K3Cu2NiF9 (P4/mmm)

The starting structure is that of K3MgCu2F9 (P4/mmm), with Mg replaced by Ni.

Method
VASP relaxed the atoms and the lattice in PBE+U, with PBE PAW potentials (F, K_sv, Ni_pv, Cu), a 520 eV cutoff, Gaussian smearing of 0.05 eV, U = 6.2 eV on Ni d and 6×6×2 k-points along the computed cell's own vectors. r2SCAN was run once at that geometry, with no U, from the same starting spins. The spins are collinear and spin–orbit coupling is left out, so no moment has an orbital part. An atom's moment is the part within a sphere round it, so the atoms' moments needn't add up to the cell's. In a test, such moments on V to Ni lay typically 0.2 to 0.4 μB from measured ordered moments. In a test, a search of spin orders like the one below ended with antiparallel spins for three in four known antiferromagnets, and with parallel ones for seven in eight ferromagnets.

Computing times, on virtual CPUs of a shared server
Method | k-points | Work | Runs | Total CPU time
PBE+U (VASP) | 6×6×2 | 1 cell of 15 atoms, relaxed | 8 | 2.6 h
r2SCAN (VASP) | 6×6×2 | 1 cell of 15 atoms, fixed geometry | 1 | 73 min
A total includes any relaxation, mostly from another method's geometry, and further runs for band edges, spin states, other properties or references, whose cells and meshes can differ.

In a metal, r2SCAN tends to overstate moments. The PBE+U formation energy is against the pure elements, each relaxed by the same method but with no U on Ni. It includes the fitted corrections of Wang et al. (2021) that the Materials Project uses: −0.462 eV for each F and −2.541 eV for each Ni. In a test on known compounds, such values lay typically 0.05 eV per atom from measured enthalpies, and over 0.18 in one case of ten. It doesn't show whether the crystal is stable against other compounds.

Results
Property | Method and value
Net spin moment of the 15-atom cell | PBE+U gives 2.00 μB, r2SCAN gives 2.04 μB
Formation energy | PBE+U gives −2.470 eV/atom
Volume | PBE+U gives 13.58 Å³ per atom

In PBE+U the state given has antiparallel spins that don't cancel, and no gap or one of under 0.1 eV. Its spins started with sizes of 3 μB on Ni and 1 μB on Cu. The crystal was first relaxed from a start with parallel spins, and two other patterns of signs were then tried at that geometry. The lower lay 18 meV per atom of Cu or Ni below the first state, so it was relaxed in its turn and is the one given. The first had parallel spins, with a net moment of 3.89 μB for this cell. An order that wasn't tried may lie lower. The relaxation kept the symmetry of the atoms and their starting spins. Any distortions of under 0.02 Å were then averaged out.

Structure
The crystal is tetragonal (P4/mmm). Its 15-atom cell in JSON:
{"lattice_angstrom": [[4.0933, 0.0, 0.0], [0.0, 4.0933, 0.0], [0.0, 0.0, 12.1596]], "species": ["F", "F", "F", "F", "F", "F", "F", "F", "F", "K", "K", "K", "Ni", "Cu", "Cu"], "fractional": [[0.5, 0.0, 0.0], [0.5, 0.0, 0.3348], [0.5, 0.0, 0.6652], [0.5, 0.5, 0.833], [0.5, 0.5, 0.167], [0.5, 0.5, 0.5], [0.0, 0.5, 0.0], [0.0, 0.5, 0.3348], [0.0, 0.5, 0.6652], [0.0, 0.0, 0.8316], [0.0, 0.0, 0.1684], [0.0, 0.0, 0.5], [0.5, 0.5, 0.0], [0.5, 0.5, 0.3342], [0.5, 0.5, 0.6658]]}

Spin moments in μB, in the same order of atoms:
PBE+U: 0.04 0.08 −0.07 −0.02 0.05 0.00 0.04 0.08 −0.07 0.00 0.00 0.00 1.85 0.65 −0.64
r2SCAN: 0.06 0.08 −0.07 −0.01 0.06 0.00 0.06 0.08 −0.07 0.00 0.00 0.00 1.77 0.74 −0.71